Relaxed structures: NbMo3Se8

Biaxial strain was applied to NbMo3Se8 in the (001) plane. Positive strain is tensile. Indices refer to the conventional cell of the ordered crystal (Pmm2). On the hexagonal axes of the simpler crystal in which Nb and Mo aren't told apart, (001) is of the type {10-10}. The atoms and the rest of the lattice relaxed, so that the only stress is the imposed one.

NbMo3Se8 (Pmm2), -0.75% biaxial strain in the (001) plane, relaxed in r2SCAN+D3(BJ) (VASP):
{"group": "Pmm2", "cell": {"a": 3.319, "b": 12.763, "c": 5.809}, "sites": [["Mo", "1a", 0, 0, 0.8375], ["Mo", "1b", 0, 0.5, 0.167], ["Mo", "1d", 0.5, 0.5, 0.667], ["Nb", "1c", 0.5, 0, 0.3277], ["Se", "2g", 0, 0.1326, 0.1624], ["Se", "2g", 0, 0.3713, 0.8343], ["Se", "2h", 0.5, 0.1289, 0.6694], ["Se", "2h", 0.5, 0.3713, 0.3343]]}

NbMo3Se8 (Pmm2), -0.75% biaxial strain in the (001) plane, relaxed in PBE+D3(BJ) (VASP):
{"group": "Pmm2", "cell": {"a": 3.292, "b": 12.47, "c": 5.762}, "sites": [["Mo", "1a", 0, 0, 0.8355], ["Mo", "1b", 0, 0.5, 0.1671], ["Mo", "1d", 0.5, 0.5, 0.6671], ["Nb", "1c", 0.5, 0, 0.3299], ["Se", "2g", 0, 0.1368, 0.162], ["Se", "2g", 0, 0.3669, 0.8345], ["Se", "2h", 0.5, 0.1338, 0.6692], ["Se", "2h", 0.5, 0.3668, 0.3345]]}

NbMo3Se8 (Pmm2), -1.5% biaxial strain in the (001) plane, relaxed in r2SCAN+D3(BJ) (VASP):
{"group": "Pmm2", "cell": {"a": 3.294, "b": 12.666, "c": 5.824}, "sites": [["Mo", "1a", 0, 0, 0.8367], ["Mo", "1b", 0, 0.5, 0.1674], ["Mo", "1d", 0.5, 0.5, 0.6674], ["Nb", "1c", 0.5, 0, 0.328], ["Se", "2g", 0, 0.1336, 0.1613], ["Se", "2g", 0, 0.3703, 0.8353], ["Se", "2h", 0.5, 0.13, 0.6684], ["Se", "2h", 0.5, 0.3703, 0.3353]]}

NbMo3Se8 (Pmm2), -1.5% biaxial strain in the (001) plane, relaxed in PBE+D3(BJ) (VASP):
{"group": "Pmm2", "cell": {"a": 3.267, "b": 12.375, "c": 5.777}, "sites": [["Mo", "1a", 0, 0, 0.8352], ["Mo", "1b", 0, 0.5, 0.1672], ["Mo", "1d", 0.5, 0.5, 0.6672], ["Nb", "1c", 0.5, 0, 0.3302], ["Se", "2g", 0, 0.1378, 0.1611], ["Se", "2g", 0, 0.3658, 0.8353], ["Se", "2h", 0.5, 0.1349, 0.6683], ["Se", "2h", 0.5, 0.3658, 0.3353]]}

NbMo3Se8 (Pmm2), -2.25% biaxial strain in the (001) plane, relaxed in r2SCAN+D3(BJ) (VASP):
{"group": "Pmm2", "cell": {"a": 3.269, "b": 12.57, "c": 5.839}, "sites": [["Mo", "1a", 0, 0, 0.8362], ["Mo", "1b", 0, 0.5, 0.1677], ["Mo", "1d", 0.5, 0.5, 0.6678], ["Nb", "1c", 0.5, 0, 0.328], ["Se", "2g", 0, 0.1347, 0.1602], ["Se", "2g", 0, 0.3692, 0.8363], ["Se", "2h", 0.5, 0.1311, 0.6673], ["Se", "2h", 0.5, 0.3692, 0.3363]]}

NbMo3Se8 (Pmm2), -2.25% biaxial strain in the (001) plane, relaxed in PBE+D3(BJ) (VASP):
{"group": "Pmm2", "cell": {"a": 3.242, "b": 12.281, "c": 5.792}, "sites": [["Mo", "1a", 0, 0, 0.8351], ["Mo", "1b", 0, 0.5, 0.1672], ["Mo", "1d", 0.5, 0.5, 0.6672], ["Nb", "1c", 0.5, 0, 0.3305], ["Se", "2g", 0, 0.1389, 0.1603], ["Se", "2g", 0, 0.3647, 0.836], ["Se", "2h", 0.5, 0.136, 0.6676], ["Se", "2h", 0.5, 0.3647, 0.336]]}

NbMo3Se8 (Pmm2), -2.25% biaxial strain in the (001) plane, other dimensions held, relaxed in r2SCAN+D3(BJ) (VASP):
{"group": "Pmm2", "cell": {"a": 3.269, "b": 12.57, "c": 5.793}, "sites": [["Mo", "1a", 0, 0, 0.8365], ["Mo", "1b", 0, 0.5, 0.1674], ["Mo", "1d", 0.5, 0.5, 0.6674], ["Nb", "1c", 0.5, 0, 0.3283], ["Se", "2g", 0, 0.1351, 0.1612], ["Se", "2g", 0, 0.3689, 0.8355], ["Se", "2h", 0.5, 0.1315, 0.6681], ["Se", "2h", 0.5, 0.3689, 0.3355]]}

NbMo3Se8 (Pmm2), -2.25% biaxial strain in the (001) plane, other dimensions held, relaxed in PBE+D3(BJ) (VASP):
{"group": "Pmm2", "cell": {"a": 3.242, "b": 12.281, "c": 5.748}, "sites": [["Mo", "1a", 0, 0, 0.8351], ["Mo", "1b", 0, 0.5, 0.1671], ["Mo", "1d", 0.5, 0.5, 0.6671], ["Nb", "1c", 0.5, 0, 0.3306], ["Se", "2g", 0, 0.1392, 0.161], ["Se", "2g", 0, 0.3644, 0.8354], ["Se", "2h", 0.5, 0.1363, 0.6682], ["Se", "2h", 0.5, 0.3644, 0.3354]]}
